Relaxed structures: Ta2VC3

Films of Ta2VC3 with (010) faces were cut to different thicknesses. Each has the bulk's composition, and bare surfaces. Indices refer to the conventional cell of the ordered crystal (C2/c). On the cubic axes of the simpler crystal in which V and Ta aren't told apart, (010) is of the type {110}. The in-plane lattice was held at the bulk's, and all atoms relaxed.

Ta2VC3 (C2/c), relaxed in PBEsol (VASP):
{"group": "C2/c", "cell": {"a": 5.324, "b": 9.264, "c": 5.334, "beta": 109.34}, "sites": [["C", "4c", 0.25, 0.25, 0], ["C", "8f", 0.2411, 0.4191, 0.4987], ["Ta", "4e", 0, 0.0846, 0.75], ["Ta", "4e", 0, 0.249, 0.25], ["V", "4e", 0, 0.4249, 0.75]]}

The (010) surface of Ta2VC3 (C2/c), 4.6 Å film, relaxed in PBEsol (VASP):
12
Lattice="5.3342 0.0001 0 -1.763 5.0238 0 0 0 16.2402" pbc="T T F"
C 0.955 1.212 6.55
C 2.616 3.812 6.55
Ta -0.882 2.512 6.695
V 2.667 0 6.86
Ta 0 0 8.121
C 3.56 1.256 8.12
Ta 1.786 2.512 8.12
C 0.011 3.768 8.12
V -0.882 2.512 9.381
Ta 2.667 0 9.545
C 0.83 1.3 9.69
C 2.741 3.724 9.69

The (010) surface of Ta2VC3 (C2/c), 9.3 Å film, relaxed in PBEsol (VASP):
24
Lattice="5.3342 0.0001 0 -1.763 5.0238 0 0 0 20.8724" pbc="T T F"
C 0.931 1.223 6.546
C 2.64 3.801 6.546
Ta -0.882 2.512 6.713
V 2.667 0 6.86
Ta 0 0 8.048
C 3.571 1.272 8.107
Ta 1.786 2.512 8.073
C 0 3.752 8.107
V -0.882 2.512 9.606
Ta 2.667 0 9.674
C 0.883 1.301 9.695
C 2.688 3.723 9.695
Ta 0 0 11.199
C 3.55 1.301 11.178
C 0.021 3.722 11.178
V 1.786 2.512 11.266
Ta 2.667 0 12.824
C 0.904 1.272 12.765
Ta -0.882 2.512 12.8
C 2.667 3.752 12.765
V 0 0 14.013
Ta 1.786 2.512 14.159
C 3.598 1.223 14.327
C -0.027 3.801 14.327

The (010) surface of Ta2VC3 (C2/c), 13.9 Å film, relaxed in PBEsol (VASP):
36
Lattice="5.3342 0.0001 0 -1.763 5.0238 0 0 0 25.5045" pbc="T T F"
C 0.935 1.223 6.555
C 2.636 3.801 6.555
Ta -0.882 2.512 6.727
V 2.667 0 6.874
Ta 0 0 8.043
C 3.573 1.271 8.111
Ta 1.786 2.512 8.08
C -0.002 3.753 8.111
V -0.882 2.512 9.637
Ta 2.667 0 9.684
C 0.883 1.303 9.701
C 2.689 3.721 9.701
Ta 0 0 11.195
C 3.555 1.301 11.179
C 0.016 3.723 11.179
V 1.786 2.512 11.319
Ta -0.882 2.512 12.727
Ta 2.667 0 12.778
C 0.893 1.256 12.752
C 2.678 3.768 12.752
V 0 0 14.186
C 3.565 1.211 14.326
Ta 1.786 2.512 14.309
C 0.006 3.813 14.326
C 0.903 1.209 15.804
Ta -0.882 2.512 15.82
C 2.668 3.815 15.804
V 2.667 0 15.867
Ta 0 0 17.425
C 3.547 1.241 17.394
C 0.024 3.783 17.394
Ta 1.786 2.512 17.462
V -0.882 2.512 18.631
Ta 2.667 0 18.778
C 0.85 1.289 18.949
C 2.721 3.735 18.949
